Relaxed structures from a DFT study of Y on Ge's site in Ge (Fd-3m)

They can include metastable forms and reference structures, such as a clean host or a free molecule. Learned potentials proposed many of the starting structures, and made any amorphous part.

A periodic cell (Ge53Y, charge -1), relaxed in r2SCAN:
54
Lattice="8.5147 -8.5147 0 8.5147 0 8.5147 0 -8.5147 8.5147" pbc="T T T"
Y 8.526 -8.594 0.517
Ge 7.902 -6.347 1.999
Ge 2.247 -0.634 2.02
Ge 5.057 -3.496 2.158
Ge 9.344 -10.596 3.493
Ge 6.454 -7.727 3.495
Ge 3.607 -4.944 3.539
Ge 7.873 -9.188 4.882
Ge 10.697 -6.372 4.905
Ge 4.988 -6.403 4.952
Ge 2.153 -3.557 4.95
Ge 7.909 -3.552 4.978
Ge 5.024 -0.644 5.002
Ge 6.46 -10.6 6.327
Ge 9.279 -7.785 6.347
Ge 9.294 -13.506 6.396
Ge 12.095 -10.643 6.372
Ge 3.548 -7.772 6.395
Ge 6.419 -4.973 6.369
Ge 6.998 -1.561 6.944
Ge 7.849 -12.049 7.741
Ge 5.015 -9.209 7.741
Ge 10.675 -9.216 7.775
Ge 7.848 -6.39 7.775
Ge 13.526 -6.299 7.833
Ge 4.87 -3.682 7.798
Ge 10.773 -3.55 7.829
Ge 1.884 -6.657 7.856
Ge 11.927 -13.658 9.147
Ge 14.803 -10.782 9.249
Ge 9.26 -10.647 9.203
Ge 6.42 -7.803 9.206
Ge 12.102 -7.786 9.196
Ge 9.282 -4.966 9.198
Ge 6.441 -13.403 9.254
Ge 3.668 -10.627 9.251
Ge 10.669 -12.112 10.585
Ge 7.845 -9.222 10.621
Ge 13.508 -9.208 10.634
Ge 4.962 -6.391 10.592
Ge 10.692 -6.377 10.635
Ge 7.867 -3.555 10.637
Ge 9.242 -13.506 12.028
Ge 14.921 -13.495 12.018
Ge 12.082 -10.672 12.011
Ge 12.104 -16.333 12.054
Ge 6.463 -10.606 12.122
Ge 9.266 -7.805 12.056
Ge 13.543 -12.04 13.435
Ge 10.713 -9.23 13.445
Ge 7.849 -6.355 13.447
Ge 12.126 -13.464 14.865
Ge 9.367 -10.647 14.933
Ge 14.966 -16.214 14.951

A periodic cell (Ge53Y, charge -1), relaxed in r2SCAN:
54
Lattice="8.5147 -8.5147 0 8.5147 0 8.5147 0 -8.5147 8.5147" pbc="T T T"
Ge 2.102 -0.522 1.87
Ge 4.911 -3.608 2.137
Ge 7.671 -6.596 2.186
Ge 9.275 -10.498 3.392
Ge 6.275 -7.88 3.641
Ge 3.501 -5.013 3.592
Ge 7.79 -9.281 4.929
Ge 10.628 -6.464 4.932
Ge 2.07 -3.455 4.871
Ge 7.77 -3.626 4.966
Ge 4.976 -0.733 4.96
Ge 4.849 -6.495 5.057
Ge 9.129 -13.377 6.311
Ge 6.342 -10.677 6.373
Ge 12.061 -10.67 6.387
Ge 9.2 -7.862 6.379
Ge 6.341 -5.031 6.406
Ge 3.406 -7.948 6.489
Ge 2.955 -5.515 6.947
Ge 7.707 -12.086 7.84
Ge 4.939 -9.306 7.822
Ge 10.627 -9.266 7.803
Ge 13.478 -6.456 7.774
Ge 7.799 -6.43 7.801
Ge 10.641 -3.594 7.764
Ge 5.021 -3.503 7.839
Ge 8.032 -0.587 7.83
Y 9.558 -15.353 8.761
Ge 3.501 -10.69 9.249
Ge 9.197 -10.687 9.232
Ge 15.014 -10.547 9.158
Ge 6.367 -7.85 9.221
Ge 12.057 -7.852 9.233
Ge 9.217 -4.989 9.217
Ge 6.338 -13.578 9.277
Ge 12.121 -13.446 9.306
Ge 13.49 -9.289 10.62
Ge 10.628 -6.422 10.632
Ge 7.83 -3.502 10.6
Ge 10.579 -12.124 10.686
Ge 7.776 -9.271 10.652
Ge 4.986 -6.417 10.669
Ge 12.056 -16.403 12.038
Ge 14.935 -13.465 12.021
Ge 12.051 -10.7 12.049
Ge 9.125 -13.61 12.057
Ge 6.357 -10.714 12.07
Ge 9.211 -7.843 12.066
Ge 13.463 -12.125 13.461
Ge 10.605 -9.316 13.459
Ge 7.775 -6.404 13.457
Ge 14.934 -16.395 14.913
Ge 12.041 -13.56 14.881
Ge 9.166 -10.713 14.898

A periodic cell (Ge53Y, atomic moments summing to 0.7 μB), relaxed in r2SCAN:
54
Lattice="8.5147 -8.5147 0 8.5147 0 8.5147 0 -8.5147 8.5147" pbc="T T T"
Y 0.431 -0.354 0.25
Ge 7.878 -6.611 1.897
Ge 5.002 -3.518 2.167
Ge 2.29 -0.572 2.291
Ge 6.398 -7.725 3.539
Ge 9.285 -10.556 3.584
Ge 3.556 -4.925 3.574
Ge 7.846 -3.688 4.866
Ge 7.8 -9.16 4.968
Ge 4.949 -6.379 4.988
Ge 10.655 -6.345 4.984
Ge 2.15 -3.512 5.004
Ge 5.095 -0.667 5.121
Ge 9.268 -13.439 6.43
Ge 6.396 -10.579 6.401
Ge 12.069 -10.612 6.442
Ge 9.231 -7.765 6.406
Ge 3.493 -7.725 6.433
Ge 6.368 -4.947 6.405
Ge 6.957 -1.568 6.959
Ge 7.798 -12.032 7.803
Ge 4.959 -9.157 7.798
Ge 10.63 -9.194 7.833
Ge 7.8 -6.356 7.821
Ge 1.883 -6.527 7.921
Ge 13.487 -6.295 7.864
Ge 4.885 -3.617 7.874
Ge 10.68 -3.514 7.87
Ge 11.938 -13.586 9.206
Ge 9.221 -10.635 9.245
Ge 12.068 -7.772 9.238
Ge 6.438 -13.457 9.278
Ge 14.817 -10.677 9.312
Ge 3.581 -10.565 9.274
Ge 6.381 -7.769 9.256
Ge 9.228 -4.946 9.252
Ge 10.621 -12.1 10.642
Ge 7.807 -9.204 10.656
Ge 13.461 -9.188 10.691
Ge 10.657 -6.359 10.67
Ge 4.959 -6.336 10.656
Ge 7.853 -3.499 10.691
Ge 9.194 -13.652 11.923
Ge 12.035 -10.654 12.049
Ge 14.903 -13.425 12.075
Ge 6.423 -10.627 12.109
Ge 9.221 -7.779 12.08
Ge 12.186 -16.248 12.204
Ge 13.49 -12.002 13.495
Ge 10.668 -9.199 13.477
Ge 7.843 -6.3 13.48
Ge 9.283 -10.76 14.79
Ge 12.083 -13.428 14.918
Ge 15.03 -16.155 15.033

A periodic cell (Ge53Y, charge +1), relaxed in HSE06:
54
Lattice="8.5147 -8.5147 0 8.5147 0 8.5147 0 -8.5147 8.5147" pbc="T T T"
Y 9.088 -7.656 1.84
Ge 2.478 -1.056 2.052
Ge 5.126 -3.706 2.253
Ge 7.154 -5.736 2.458
Ge 9.282 -10.692 3.473
Ge 6.233 -7.778 3.556
Ge 3.515 -5.031 3.585
Ge 7.87 -9.166 4.829
Ge 10.586 -6.454 4.827
Ge 2.132 -3.581 4.991
Ge 5.009 -0.714 4.994
Ge 4.853 -6.422 5.104
Ge 7.837 -3.434 5.114
Ge 6.411 -10.605 6.231
Ge 9.267 -13.566 6.412
Ge 12.079 -10.658 6.368
Ge 9.219 -7.8 6.355
Ge 6.376 -4.962 6.382
Ge 3.436 -7.838 6.523
Ge 7.891 -11.963 7.65
Ge 5.036 -9.241 7.747
Ge 10.651 -9.225 7.744
Ge 13.392 -6.461 7.65
Ge 10.66 -3.626 7.744
Ge 7.804 -6.387 7.771
Ge 4.967 -3.553 7.807
Ge 1.903 -6.58 8.001
Ge 7.996 -0.485 8.012
Ge 6.366 -13.448 8.859
Ge 12.015 -13.534 9.118
Ge 3.791 -10.891 9.084
Ge 14.952 -10.601 9.117
Ge 9.231 -10.614 9.199
Ge 6.405 -7.816 9.205
Ge 12.04 -7.803 9.198
Ge 9.232 -4.989 9.206
Ge 10.671 -12.048 10.559
Ge 13.469 -9.25 10.556
Ge 7.825 -9.212 10.626
Ge 4.964 -6.377 10.567
Ge 10.63 -6.407 10.626
Ge 7.795 -3.546 10.568
Ge 12.117 -16.383 11.989
Ge 14.917 -13.499 12
Ge 12.049 -10.627 12.038
Ge 9.195 -13.328 12.076
Ge 6.455 -10.615 12.1
Ge 9.228 -7.81 12.08
Ge 13.493 -12.071 13.38
Ge 10.645 -9.23 13.49
Ge 7.799 -6.38 13.46
Ge 12.028 -13.508 14.74
Ge 14.988 -16.363 14.929
Ge 9.257 -10.533 15.046

A periodic cell (Ge53Y, net moment 1 μB), relaxed in HSE06:
54
Lattice="8.5147 -8.5147 0 8.5147 0 8.5147 0 -8.5147 8.5147" pbc="T T T"
Y 8.865 -7.457 1.659
Ge 2.29 -0.857 2.021
Ge 5.065 -3.649 2.107
Ge 7.025 -5.606 2.824
Ge 9.292 -10.682 3.484
Ge 3.56 -5.011 3.534
Ge 6.3 -7.875 3.586
Ge 7.877 -9.249 4.905
Ge 10.675 -6.46 4.909
Ge 2.15 -3.588 4.942
Ge 5.017 -0.734 4.939
Ge 4.882 -6.439 5.048
Ge 7.86 -3.469 5.05
Ge 12.092 -10.668 6.341
Ge 6.398 -10.645 6.314
Ge 9.286 -13.536 6.369
Ge 9.238 -7.817 6.369
Ge 6.398 -4.981 6.357
Ge 3.451 -7.817 6.484
Ge 7.876 -12.037 7.697
Ge 13.463 -6.459 7.694
Ge 10.67 -9.251 7.754
Ge 4.992 -9.236 7.76
Ge 7.815 -6.398 7.775
Ge 4.984 -3.567 7.776
Ge 10.658 -3.579 7.76
Ge 1.921 -6.54 7.935
Ge 7.959 -0.508 7.931
Ge 6.451 -13.544 9.019
Ge 12.034 -13.537 9.103
Ge 3.664 -10.761 9.149
Ge 14.959 -10.62 9.102
Ge 9.236 -10.643 9.196
Ge 6.395 -7.817 9.202
Ge 12.063 -7.814 9.194
Ge 9.237 -4.98 9.201
Ge 10.691 -12.066 10.561
Ge 13.488 -9.269 10.556
Ge 7.824 -9.227 10.613
Ge 4.958 -6.381 10.578
Ge 10.644 -6.407 10.614
Ge 7.806 -3.54 10.58
Ge 12.113 -16.385 12.005
Ge 14.92 -13.499 12
Ge 6.436 -10.666 12.047
Ge 12.066 -10.642 12.048
Ge 9.299 -13.405 12.1
Ge 9.23 -7.813 12.057
Ge 13.504 -12.082 13.409
Ge 10.65 -9.23 13.472
Ge 7.806 -6.383 13.453
Ge 12.071 -13.495 14.828
Ge 14.959 -16.381 14.88
Ge 9.241 -10.552 14.999

A periodic cell (Ge53Y, charge -1), relaxed in HSE06:
54
Lattice="8.5147 -8.5147 0 8.5147 0 8.5147 0 -8.5147 8.5147" pbc="T T T"
Y 9.742 -8.367 1.506
Ge 7.837 -6.387 1.996
Ge 4.936 -3.518 2.034
Ge 3.036 -1.61 3.044
Ge 6.348 -7.701 3.487
Ge 3.512 -4.915 3.52
Ge 9.127 -10.647 3.571
Ge 7.735 -9.138 4.923
Ge 4.907 -6.358 4.922
Ge 10.557 -6.303 4.927
Ge 7.772 -3.479 4.916
Ge 2.054 -3.591 5.021
Ge 4.994 -0.631 5.006
Ge 6.37 -10.626 6.342
Ge 6.352 -4.929 6.329
Ge 12.035 -10.614 6.367
Ge 9.199 -7.774 6.367
Ge 3.495 -7.732 6.364
Ge 9.207 -13.553 6.456
Ge 4.952 -9.173 7.718
Ge 10.588 -3.539 7.711
Ge 7.785 -12.051 7.767
Ge 10.622 -9.196 7.781
Ge 13.476 -6.362 7.763
Ge 7.767 -6.348 7.762
Ge 4.941 -3.526 7.773
Ge 1.956 -6.573 7.904
Ge 7.989 -0.553 7.872
Ge 11.993 -13.499 9.102
Ge 3.478 -10.585 9.102
Ge 14.92 -10.574 9.095
Ge 6.377 -13.473 9.195
Ge 9.198 -10.624 9.198
Ge 6.361 -7.788 9.193
Ge 12.053 -7.775 9.197
Ge 9.209 -4.945 9.193
Ge 10.631 -12.064 10.581
Ge 7.781 -9.203 10.611
Ge 13.499 -9.201 10.579
Ge 10.629 -6.362 10.611
Ge 4.936 -6.337 10.571
Ge 7.759 -3.514 10.567
Ge 14.888 -13.465 12.036
Ge 9.134 -13.423 12.008
Ge 6.328 -10.6 12.029
Ge 12.044 -10.611 11.988
Ge 9.211 -7.788 12.039
Ge 12.048 -16.215 12.075
Ge 13.457 -12.029 13.415
Ge 10.642 -9.212 13.444
Ge 7.79 -6.371 13.454
Ge 12.052 -13.459 14.852
Ge 9.163 -10.596 14.866
Ge 14.962 -16.305 14.961

A periodic cell (Ge53Y, charge -2, net moment 1 μB), relaxed in HSE06:
54
Lattice="8.5147 -8.5147 0 8.5147 0 8.5147 0 -8.5147 8.5147" pbc="T T T"
Y 9.87 -8.482 1.48
Ge 7.921 -6.472 1.939
Ge 4.926 -3.516 2.022
Ge 3.047 -1.601 3.047
Ge 6.385 -7.695 3.471
Ge 3.528 -4.92 3.525
Ge 9.139 -10.653 3.596
Ge 7.744 -9.146 4.919
Ge 4.923 -6.375 4.914
Ge 10.562 -6.278 4.938
Ge 7.78 -3.484 4.903
Ge 2.076 -3.584 5.024
Ge 4.966 -0.63 5.001
Ge 6.378 -10.614 6.346
Ge 6.353 -4.926 6.33
Ge 12.052 -10.626 6.392
Ge 9.201 -7.768 6.364
Ge 3.493 -7.723 6.371
Ge 9.21 -13.54 6.45
Ge 4.941 -9.181 7.718
Ge 10.585 -3.521 7.695
Ge 7.775 -12.057 7.773
Ge 10.622 -9.196 7.785
Ge 13.48 -6.352 7.766
Ge 7.764 -6.35 7.768
Ge 4.952 -3.533 7.805
Ge 1.93 -6.575 7.911
Ge 7.997 -0.504 7.888
Ge 11.988 -13.512 9.112
Ge 3.451 -10.587 9.081
Ge 14.937 -10.558 9.096
Ge 6.404 -13.504 9.223
Ge 9.198 -10.629 9.202
Ge 6.348 -7.792 9.198
Ge 12.059 -7.775 9.2
Ge 9.214 -4.935 9.187
Ge 10.627 -12.073 10.594
Ge 7.775 -9.207 10.616
Ge 13.509 -9.199 10.589
Ge 4.92 -6.351 10.593
Ge 10.63 -6.358 10.611
Ge 7.77 -3.502 10.573
Ge 9.116 -13.455 11.993
Ge 14.89 -13.46 12.024
Ge 6.315 -10.607 12.035
Ge 12.048 -10.614 11.995
Ge 9.209 -7.786 12.043
Ge 12.006 -16.202 12.106
Ge 13.46 -12.035 13.429
Ge 10.64 -9.214 13.451
Ge 7.781 -6.364 13.455
Ge 12.037 -13.46 14.869
Ge 9.136 -10.579 14.874
Ge 14.943 -16.307 14.955

A periodic cell (Ge53Y, charge +1), relaxed in DD-RSH-CAM:
54
Lattice="8.5147 -8.5147 0 8.5147 0 8.5147 0 -8.5147 8.5147" pbc="T T T"
Y 9.084 -7.651 1.871
Ge 2.482 -1.06 2.035
Ge 5.127 -3.708 2.249
Ge 7.147 -5.729 2.465
Ge 9.283 -10.687 3.466
Ge 6.233 -7.779 3.554
Ge 3.515 -5.031 3.586
Ge 7.872 -9.164 4.824
Ge 10.583 -6.458 4.822
Ge 2.128 -3.581 4.991
Ge 5.009 -0.71 4.993
Ge 4.848 -6.428 5.108
Ge 7.843 -3.429 5.118
Ge 6.414 -10.602 6.226
Ge 9.275 -13.575 6.419
Ge 12.08 -10.659 6.367
Ge 9.218 -7.799 6.356
Ge 6.376 -4.962 6.376
Ge 3.425 -7.835 6.534
Ge 7.895 -11.961 7.644
Ge 13.391 -6.465 7.644
Ge 5.037 -9.239 7.743
Ge 10.651 -9.225 7.744
Ge 10.658 -3.627 7.739
Ge 7.802 -6.386 7.77
Ge 4.969 -3.555 7.808
Ge 1.881 -6.598 8.024
Ge 8.014 -0.463 8.036
Ge 6.365 -13.447 8.851
Ge 12.007 -13.542 9.108
Ge 3.802 -10.902 9.071
Ge 14.959 -10.593 9.106
Ge 9.232 -10.615 9.2
Ge 6.404 -7.815 9.205
Ge 12.042 -7.803 9.198
Ge 9.23 -4.987 9.206
Ge 10.675 -12.052 10.556
Ge 13.473 -9.254 10.553
Ge 7.825 -9.212 10.626
Ge 4.96 -6.374 10.564
Ge 10.629 -6.407 10.626
Ge 7.793 -3.542 10.565
Ge 12.112 -16.384 11.982
Ge 14.917 -13.499 11.999
Ge 12.048 -10.626 12.037
Ge 9.197 -13.327 12.075
Ge 6.454 -10.615 12.101
Ge 9.228 -7.81 12.083
Ge 13.493 -12.071 13.38
Ge 10.645 -9.231 13.493
Ge 7.798 -6.379 13.464
Ge 12.025 -13.511 14.734
Ge 14.997 -16.37 14.936
Ge 9.254 -10.522 15.058

A periodic cell (Ge53Y, net moment 1 μB), relaxed in DD-RSH-CAM:
54
Lattice="8.5147 -8.5147 0 8.5147 0 8.5147 0 -8.5147 8.5147" pbc="T T T"
Y 8.859 -7.452 1.699
Ge 2.29 -0.857 2.002
Ge 5.07 -3.655 2.1
Ge 7.014 -5.595 2.843
Ge 9.294 -10.676 3.476
Ge 3.561 -5.008 3.532
Ge 6.301 -7.876 3.583
Ge 7.88 -9.246 4.9
Ge 10.673 -6.464 4.905
Ge 2.146 -3.588 4.941
Ge 5.018 -0.73 4.936
Ge 4.877 -6.442 5.048
Ge 7.865 -3.465 5.051
Ge 12.093 -10.669 6.339
Ge 6.401 -10.642 6.311
Ge 6.399 -4.981 6.35
Ge 9.293 -13.543 6.375
Ge 9.238 -7.818 6.371
Ge 3.442 -7.812 6.492
Ge 7.878 -12.039 7.694
Ge 13.465 -6.461 7.691
Ge 10.672 -9.252 7.756
Ge 4.993 -9.233 7.755
Ge 7.814 -6.397 7.774
Ge 4.986 -3.57 7.775
Ge 10.655 -3.579 7.755
Ge 1.899 -6.559 7.957
Ge 7.978 -0.486 7.953
Ge 6.463 -13.558 9.019
Ge 12.027 -13.544 9.092
Ge 3.671 -10.768 9.139
Ge 14.966 -10.613 9.091
Ge 9.235 -10.644 9.197
Ge 6.394 -7.816 9.202
Ge 12.064 -7.812 9.194
Ge 9.235 -4.979 9.201
Ge 10.694 -12.07 10.557
Ge 13.492 -9.272 10.551
Ge 7.822 -9.227 10.615
Ge 4.954 -6.378 10.575
Ge 10.644 -6.406 10.616
Ge 7.803 -3.536 10.577
Ge 12.106 -16.386 11.996
Ge 14.92 -13.499 11.998
Ge 6.433 -10.668 12.046
Ge 12.066 -10.642 12.045
Ge 9.3 -13.407 12.097
Ge 9.229 -7.813 12.059
Ge 13.503 -12.082 13.41
Ge 10.65 -9.23 13.474
Ge 7.806 -6.383 13.456
Ge 12.069 -13.498 14.825
Ge 14.967 -16.388 14.885
Ge 9.236 -10.543 15.008

A periodic cell (Ge53Y, charge -1), relaxed in DD-RSH-CAM:
54
Lattice="8.5147 -8.5147 0 8.5147 0 8.5147 0 -8.5147 8.5147" pbc="T T T"
Y 9.748 -8.375 1.532
Ge 7.848 -6.396 1.972
Ge 4.931 -3.514 2.028
Ge 3.043 -1.618 3.054
Ge 6.354 -7.695 3.477
Ge 3.514 -4.913 3.52
Ge 9.127 -10.645 3.57
Ge 7.735 -9.132 4.918
Ge 4.907 -6.362 4.92
Ge 10.552 -6.303 4.923
Ge 7.775 -3.478 4.914
Ge 2.054 -3.594 5.023
Ge 4.995 -0.629 5.006
Ge 6.372 -10.624 6.341
Ge 6.352 -4.928 6.326
Ge 12.037 -10.616 6.368
Ge 9.199 -7.775 6.369
Ge 3.487 -7.725 6.372
Ge 9.21 -13.559 6.463
Ge 4.95 -9.17 7.716
Ge 10.585 -3.538 7.71
Ge 7.787 -12.051 7.765
Ge 10.624 -9.197 7.782
Ge 13.477 -6.364 7.761
Ge 7.765 -6.347 7.762
Ge 4.943 -3.528 7.775
Ge 1.935 -6.593 7.924
Ge 8.008 -0.533 7.89
Ge 11.984 -13.506 9.091
Ge 3.465 -10.573 9.104
Ge 14.927 -10.565 9.085
Ge 6.376 -13.473 9.192
Ge 9.199 -10.626 9.199
Ge 6.361 -7.789 9.194
Ge 12.054 -7.775 9.198
Ge 9.21 -4.945 9.194
Ge 10.633 -12.069 10.578
Ge 7.782 -9.205 10.613
Ge 13.505 -9.202 10.577
Ge 10.63 -6.362 10.613
Ge 4.932 -6.335 10.565
Ge 7.757 -3.509 10.562
Ge 14.888 -13.465 12.033
Ge 9.129 -13.428 11.999
Ge 6.325 -10.602 12.029
Ge 12.044 -10.61 11.985
Ge 9.212 -7.79 12.042
Ge 12.044 -16.215 12.071
Ge 13.457 -12.028 13.415
Ge 10.644 -9.213 13.447
Ge 7.79 -6.371 13.455
Ge 12.051 -13.461 14.851
Ge 9.158 -10.589 14.872
Ge 14.968 -16.309 14.967

A periodic cell (Ge53Y, charge -2, net moment 1 μB), relaxed in DD-RSH-CAM:
54
Lattice="8.5147 -8.5147 0 8.5147 0 8.5147 0 -8.5147 8.5147" pbc="T T T"
Y 9.872 -8.489 1.497
Ge 7.936 -6.485 1.911
Ge 4.925 -3.515 2.016
Ge 3.057 -1.611 3.059
Ge 6.392 -7.686 3.459
Ge 3.532 -4.919 3.525
Ge 9.141 -10.652 3.595
Ge 7.744 -9.138 4.912
Ge 4.923 -6.38 4.912
Ge 10.555 -6.276 4.933
Ge 7.784 -3.482 4.9
Ge 2.078 -3.588 5.027
Ge 4.969 -0.629 5.003
Ge 6.379 -10.611 6.345
Ge 6.352 -4.924 6.326
Ge 12.055 -10.628 6.394
Ge 9.201 -7.768 6.365
Ge 3.484 -7.715 6.379
Ge 9.211 -13.546 6.456
Ge 4.939 -9.177 7.717
Ge 10.58 -3.518 7.695
Ge 7.775 -12.056 7.771
Ge 10.623 -9.197 7.786
Ge 13.48 -6.352 7.765
Ge 7.762 -6.348 7.767
Ge 4.954 -3.535 7.81
Ge 1.908 -6.591 7.93
Ge 8.012 -0.482 7.904
Ge 11.979 -13.519 9.104
Ge 3.443 -10.579 9.085
Ge 14.944 -10.548 9.087
Ge 6.406 -13.507 9.222
Ge 9.198 -10.631 9.203
Ge 6.349 -7.793 9.199
Ge 12.06 -7.775 9.201
Ge 9.214 -4.936 9.187
Ge 10.629 -12.077 10.593
Ge 7.776 -9.209 10.618
Ge 13.513 -9.2 10.588
Ge 4.916 -6.351 10.589
Ge 10.631 -6.358 10.613
Ge 7.77 -3.496 10.567
Ge 9.107 -13.461 11.982
Ge 14.89 -13.459 12.019
Ge 6.313 -10.608 12.035
Ge 12.049 -10.614 11.993
Ge 9.211 -7.788 12.045
Ge 12.002 -16.204 12.105
Ge 13.46 -12.036 13.429
Ge 10.642 -9.215 13.456
Ge 7.78 -6.363 13.455
Ge 12.034 -13.46 14.869
Ge 9.128 -10.57 14.881
Ge 14.948 -16.307 14.961
